Relaxed structures: WMoSe2Te2

One point defect at a time was put into WMoSe2Te2: Se-on-Te antisite; Mo interstitial; H interstitial. The perfect cell has 24 atoms. Its lattice was held, and the atoms relaxed.

A neutral Se-on-Te antisite in WMoSe2Te2 (P-6m2), 24-atom cell, relaxed in rev-vdW-DF2 (VASP):
{"group": "P3m1", "cell": {"a": 6.837, "c": 13.551}, "sites": [["Mo", "1a", 0, 0, 0.5], ["Mo", "3d", 0.5001, 0.0001, 0.4994], ["Se", "1a", 0, 0, 0.1239], ["Se", "1b", "1/3", "2/3", 0.3786], ["Se", "1b", "1/3", "2/3", 0.6205], ["Se", "3d", 0.3324, 0.1662, 0.3785], ["Se", "3d", 0.3338, 0.1669, 0.6206], ["Te", "1a", 0, 0, 0.8606], ["Te", "3d", 0.5002, 0.0004, 0.1395], ["Te", "3d", 0.5005, 0.0011, 0.8648], ["W", "1b", "1/3", "2/3", 0.0019], ["W", "3d", 0.3271, 0.1636, 0.0021]]}

A neutral Mo interstitial in WMoSe2Te2 (P-6m2), 24-atom cell, relaxed in rev-vdW-DF2 (VASP) (doubtful: the cells may differ in a second way, such as a distortion that only some of them made, so their differences needn't come from the stated change):
{"group": "P3m1", "cell": {"a": 6.837, "c": 13.551}, "sites": [["Mo", "1b", "1/3", "2/3", 0.2717], ["Mo", "1b", "1/3", "2/3", 0.4976], ["Mo", "3d", 0.3508, 0.1754, 0.5031], ["Se", "1c", "2/3", "1/3", 0.3772], ["Se", "1c", "2/3", "1/3", 0.629], ["Se", "3d", 0.1624, 0.3248, 0.3815], ["Se", "3d", 0.1686, 0.3372, 0.6203], ["Te", "1a", 0, 0, 0.1651], ["Te", "1a", 0, 0, 0.8496], ["Te", "3d", 0.5036, 0.0072, 0.8747], ["Te", "3d", 0.5059, 0.0117, 0.1394], ["W", "1b", "1/3", "2/3", 0.0063], ["W", "3d", 0.2848, 0.1424, 0.0074]]}

A neutral H interstitial in WMoSe2Te2 (P-6m2), 24-atom cell, relaxed in rev-vdW-DF2 (VASP):
{"group": "P-6m2", "cell": {"a": 6.837, "c": 13.551}, "sites": [["H", "1e", "2/3", "1/3", 0], ["Mo", "1b", 0, 0, 0.5], ["Mo", "3k", 0.0003, 0.5001, 0.5], ["Se", "2h", "1/3", "2/3", 0.3789], ["Se", "6n", 0.3334, 0.1667, 0.379], ["Te", "2g", 0, 0, 0.1406], ["Te", "6n", 0.0027, 0.5014, 0.1406], ["W", "1c", "1/3", "2/3", 0], ["W", "3j", 0.3307, 0.1654, 0]]}
